Relaxed structures: CoNiSi4

In CoNiSi4, every Ni atom was replaced by Pd or Pt. Each began in the structure of CoNiSi4, and the atoms and the lattice relaxed within its symmetry.

CoPtSi4 (R-3m), relaxed in r2SCAN (VASP):
{"group": "R-3m", "cell": {"a": 3.879, "c": 39.108}, "sites": [["Co", "6c", 0, 0, 0.1275], ["Pt", "6c", 0, 0, 0.3772], ["Si", "6c", 0, 0, 0.0708], ["Si", "6c", 0, 0, 0.1864], ["Si", "6c", 0, 0, 0.3133], ["Si", "6c", 0, 0, 0.4438]]}

CoPtSi4 (R-3m), held on the lattice of CoNiSi4, relaxed in r2SCAN (VASP):
{"group": "R-3m", "cell": {"a": 3.766, "c": 37.064}, "sites": [["Co", "6c", 0, 0, 0.1278], ["Pt", "6c", 0, 0, 0.3776], ["Si", "6c", 0, 0, 0.0703], ["Si", "6c", 0, 0, 0.1874], ["Si", "6c", 0, 0, 0.3129], ["Si", "6c", 0, 0, 0.4444]]}
